Relaxed structures: SnSi3C2Ge2

One point defect at a time was put into SnSi3C2Ge2: Si vacancy (site 1 of 2); Ge-on-Sn antisite; Li interstitial. The perfect cell has 32 atoms. Its lattice was held, and the atoms relaxed.

A neutral Si vacancy (site 1 of 2) in SnSi3C2Ge2 (Fmm2), 32-atom cell, relaxed in r2SCAN:
{"group": "Imm2", "cell": {"a": 7.682, "b": 12.873, "c": 10.62}, "sites": [["C", "4c", 0.2134, 0.5, 0.4977], ["C", "4c", 0.2197, 0.5, 0.9769], ["C", "8e", 0.2168, 0.2536, 0.9955], ["Ge", "4d", 0, 0.0912, 0.7777], ["Ge", "4d", 0, 0.1385, 0.2826], ["Ge", "4d", 0, 0.3519, 0.2758], ["Ge", "4d", 0, 0.3661, 0.7428], ["Si", "2b", 0, 0.5, 0.5951], ["Si", "4d", 0, 0.245, 0.0846], ["Si", "8e", 0.2271, 0.3762, 0.8937], ["Si", "8e", 0.2463, 0.1265, 0.9052], ["Sn", "2a", 0, 0, 0.0941], ["Sn", "2b", 0, 0.5, 0.1015], ["Sn", "4d", 0, 0.2148, 0.5893]]}

A neutral Si vacancy (site 1 of 2) in SnSi3C2Ge2 (Fmm2), 32-atom cell, relaxed in PBEsol:
{"group": "Imm2", "cell": {"a": 7.801, "b": 12.627, "c": 10.595}, "sites": [["C", "4c", 0.2076, 0, 0.4917], ["C", "4c", 0.2142, 0, 0.9853], ["C", "8e", 0.2121, 0.2489, 0.9977], ["Ge", "4d", 0, 0.1322, 0.7446], ["Ge", "4d", 0, 0.1572, 0.2767], ["Ge", "4d", 0, 0.3737, 0.2925], ["Ge", "4d", 0, 0.4053, 0.7756], ["Si", "2a", 0, 0, 0.5843], ["Si", "4d", 0, 0.2634, 0.0839], ["Si", "8e", 0.2235, 0.1241, 0.899], ["Si", "8e", 0.2479, 0.3727, 0.9018], ["Sn", "2a", 0, 0, 0.1113], ["Sn", "2b", 0, 0.5, 0.0782], ["Sn", "4d", 0, 0.2858, 0.5771]]}

A neutral Ge-on-Sn antisite in SnSi3C2Ge2 (Fmm2), 32-atom cell, relaxed in r2SCAN:
{"group": "Imm2", "cell": {"a": 7.682, "b": 12.873, "c": 10.62}, "sites": [["C", "4c", 0.206, 0.5, 0.4996], ["C", "4c", 0.2349, 0, 0.4879], ["C", "8e", 0.2187, 0.251, 0.9945], ["Ge", "2a", 0, 0, 0.0767], ["Ge", "4d", 0, 0.0939, 0.7901], ["Ge", "4d", 0, 0.1279, 0.2644], ["Ge", "4d", 0, 0.3511, 0.27], ["Ge", "4d", 0, 0.3746, 0.7556], ["Si", "2a", 0, 0, 0.5643], ["Si", "2b", 0, 0.5, 0.5944], ["Si", "4d", 0, 0.241, 0.0815], ["Si", "8e", 0.2428, 0.3733, 0.8931], ["Si", "8e", 0.243, 0.3762, 0.4077], ["Sn", "2b", 0, 0.5, 0.1005], ["Sn", "4d", 0, 0.2225, 0.5924]]}

A neutral Ge-on-Sn antisite in SnSi3C2Ge2 (Fmm2), 32-atom cell, relaxed in PBEsol:
{"group": "Imm2", "cell": {"a": 7.801, "b": 12.627, "c": 10.595}, "sites": [["C", "4c", 0.208, 0, 0.4966], ["C", "4c", 0.2247, 0.5, 0.4962], ["C", "8e", 0.215, 0.2504, 0.9955], ["Ge", "2b", 0, 0.5, 0.0655], ["Ge", "4d", 0, 0.1132, 0.7676], ["Ge", "4d", 0, 0.151, 0.2715], ["Ge", "4d", 0, 0.3748, 0.268], ["Ge", "4d", 0, 0.398, 0.7818], ["Si", "2a", 0, 0, 0.5811], ["Si", "2b", 0, 0.5, 0.5725], ["Si", "4d", 0, 0.2604, 0.0787], ["Si", "8e", 0.2446, 0.1239, 0.4039], ["Si", "8e", 0.2474, 0.1253, 0.8993], ["Sn", "2a", 0, 0, 0.0951], ["Sn", "4d", 0, 0.2623, 0.585]]}

A neutral Li interstitial in SnSi3C2Ge2 (Fmm2), 32-atom cell, relaxed in r2SCAN:
33
Lattice="7.6818 0 0 -3.8409 6.4366 -5.3099 -3.8409 6.4366 5.3099" pbc="T T T"
Si 3.832 6.437 -5.144
Sn -0.229 6.437 -4.971
Li 1.998 6.435 -3.376
Ge -0.086 5.041 -2.289
Ge -0.086 7.832 -2.288
Ge 3.827 5.23 -1.969
Ge -3.855 7.646 -1.966
Si 1.852 1.744 -1.423
Si -5.83 11.129 -1.423
Si 5.692 1.706 -1.294
Si -1.99 11.168 -1.294
Si 1.831 4.815 -0.807
Si 1.831 8.058 -0.806
Si -1.926 4.812 -0.744
Si -1.926 8.061 -0.744
C 2.034 3.071 -0.063
C -5.648 9.803 -0.062
C 5.527 3.074 0.012
C -2.155 9.8 0.013
C -1.698 6.436 0.217
C 1.574 6.436 0.159
Si 3.761 2.794 0.818
Si -3.921 10.079 0.818
Sn -0.013 2.587 1.029
Sn -0.013 10.286 1.03
Si -0.043 6.436 1.123
Sn 3.762 6.436 1.114
Ge 3.733 4.324 2.638
Ge -0.028 4.669 2.616
Ge -0.028 8.203 2.616
Ge -3.949 8.548 2.637
C -2.24 6.436 4.591
C 2.092 6.437 4.804

A neutral Li interstitial in SnSi3C2Ge2 (Fmm2), 32-atom cell, relaxed in PBEsol:
33
Lattice="7.8006 0 0 -3.9003 6.3136 -5.2977 -3.9003 6.3136 5.2977" pbc="T T T"
Si -3.9 6.313 -5.099
Sn -0.244 6.313 -4.976
Li 2.001 6.311 -3.371
Ge -0.094 4.9 -2.275
Ge -0.093 7.727 -2.276
Ge 3.892 5.104 -1.978
Ge -3.909 7.522 -1.978
Si 1.874 1.714 -1.421
Si -5.926 10.914 -1.421
Si 5.789 1.668 -1.261
Si -2.012 10.96 -1.261
Si 1.86 4.724 -0.825
Si 1.86 7.903 -0.826
Si -1.956 4.719 -0.744
Si -1.956 7.909 -0.745
C 2.076 3.019 -0.055
C -5.724 9.608 -0.056
C 5.604 3.023 0.04
C -2.197 9.605 0.039
C 1.584 6.314 0.149
C -1.714 6.314 0.223
Si 3.818 2.755 0.766
Si -3.983 9.872 0.765
Sn -0.004 2.584 0.981
Sn 3.815 6.314 1.036
Sn -0.004 10.044 0.98
Si -0.042 6.314 1.081
Ge 3.783 4.219 2.663
Ge -0.019 4.601 2.65
Ge -0.019 8.027 2.65
Ge -4.018 8.41 2.664
C -2.287 6.314 4.606
C 2.145 6.314 4.858
